Relaxed structures: TaSnS3Se

In TaSnS3Se, every Ta atom was replaced by V, Nb or W. Each began in the structure of TaSnS3Se, and the atoms and the lattice relaxed within its symmetry.

TaSnS3Se (Pm), relaxed in r2SCAN+rVV10 (VASP):
{"group": "Pm", "cell": {"a": 5.907, "b": 3.582, "c": 6.54, "beta": 90.38}, "sites": [["S", "1a", 0.2387, 0, 0.8143], ["S", "1a", 0.7624, 0, 0.1985], ["S", "1b", 0.2458, 0.5, 0.3379], ["Se", "1b", 0.7429, 0.5, 0.6477], ["Sn", "1b", 0.9809, 0.5, 0], ["Ta", "1a", 0.0293, 0, 0.5017]]}

TaSnS3Se (Pm), relaxed in rev-vdW-DF2 (VASP):
{"group": "Pm", "cell": {"a": 5.846, "b": 3.587, "c": 6.59, "beta": 90.4}, "sites": [["S", "1a", 0.2448, 0, 0.8114], ["S", "1a", 0.7564, 0, 0.2049], ["S", "1b", 0.2511, 0.5, 0.339], ["Se", "1b", 0.7386, 0.5, 0.6435], ["Sn", "1b", 0.9745, 0.5, 0.9992], ["Ta", "1a", 0.0345, 0, 0.502]]}

VSnS3Se (Pm), spin-polarized, relaxed in rev-vdW-DF2 (VASP):
{"group": "Pm", "cell": {"a": 5.719, "b": 3.511, "c": 6.382, "beta": 90.21}, "sites": [["S", "1a", 0.2456, 0, 0.8054], ["S", "1a", 0.7533, 0, 0.2094], ["S", "1b", 0.2456, 0.5, 0.3435], ["Se", "1b", 0.7427, 0.5, 0.638], ["Sn", "1b", 0.9725, 0.5, 0.0011], ["V", "1a", 0.0403, 0, 0.5027]]}

NbSnS3Se (Pm), relaxed in r2SCAN+rVV10 (VASP):
{"group": "Pm", "cell": {"a": 5.893, "b": 3.589, "c": 6.525, "beta": 90.15}, "sites": [["Nb", "1a", 0.0409, 0, 0.504], ["S", "1a", 0.237, 0, 0.82], ["S", "1a", 0.7594, 0, 0.1988], ["S", "1b", 0.2472, 0.5, 0.3306], ["Se", "1b", 0.7446, 0.5, 0.6459], ["Sn", "1b", 0.971, 0.5, 0.0008]]}

NbSnS3Se (Pm), relaxed in rev-vdW-DF2 (VASP):
{"group": "Pm", "cell": {"a": 5.827, "b": 3.592, "c": 6.571, "beta": 90.15}, "sites": [["Nb", "1a", 0.0448, 0, 0.5038], ["S", "1a", 0.2432, 0, 0.8162], ["S", "1a", 0.7537, 0, 0.2058], ["S", "1b", 0.2527, 0.5, 0.3323], ["Se", "1b", 0.7402, 0.5, 0.6418], ["Sn", "1b", 0.9654, 0.5, 0.0002]]}

WSnS3Se (Pm), unstable to distortion according to a learned potential, relaxed in r2SCAN+rVV10 (VASP):
{"group": "Pm", "cell": {"a": 5.783, "b": 3.504, "c": 6.606, "beta": 91.59}, "sites": [["S", "1a", 0.2436, 0, 0.7998], ["S", "1a", 0.7583, 0, 0.2035], ["S", "1b", 0.2447, 0.5, 0.343], ["Se", "1b", 0.7451, 0.5, 0.643], ["Sn", "1b", 0.9759, 0.5, 0.0055], ["W", "1a", 0.0325, 0, 0.5052]]}

WSnS3Se (Pm), unstable to distortion according to a learned potential, relaxed in rev-vdW-DF2 (VASP):
{"group": "Pm", "cell": {"a": 5.691, "b": 3.501, "c": 6.687, "beta": 91.97}, "sites": [["S", "1a", 0.2531, 0, 0.7941], ["S", "1a", 0.751, 0, 0.2074], ["S", "1b", 0.2508, 0.5, 0.3463], ["Se", "1b", 0.7386, 0.5, 0.6414], ["Sn", "1b", 0.9749, 0.5, 0.0062], ["W", "1a", 0.0315, 0, 0.5047]]}

VSnS3Se (Pm), held on the lattice of TaSnS3Se, spin-polarized, relaxed in r2SCAN+rVV10 (VASP):
{"group": "Pm", "cell": {"a": 5.906, "b": 3.582, "c": 6.54, "beta": 90.39}, "sites": [["S", "1a", 0.2279, 0, 0.8198], ["S", "1a", 0.7687, 0, 0.1936], ["S", "1b", 0.2331, 0.5, 0.3431], ["Se", "1b", 0.7546, 0.5, 0.6412], ["Sn", "1b", 0.978, 0.5, 0.9991], ["V", "1a", 0.0377, 0, 0.5032]]}

VSnS3Se (Pm), held on the lattice of TaSnS3Se, spin-polarized, relaxed in rev-vdW-DF2 (VASP):
{"group": "Pm", "cell": {"a": 5.845, "b": 3.587, "c": 6.59, "beta": 90.41}, "sites": [["S", "1a", 0.2344, 0, 0.8015], ["S", "1a", 0.7636, 0, 0.2106], ["S", "1b", 0.2349, 0.5, 0.3461], ["Se", "1b", 0.7547, 0.5, 0.6352], ["Sn", "1b", 0.9648, 0.5, 0.0014], ["V", "1a", 0.0476, 0, 0.5052]]}
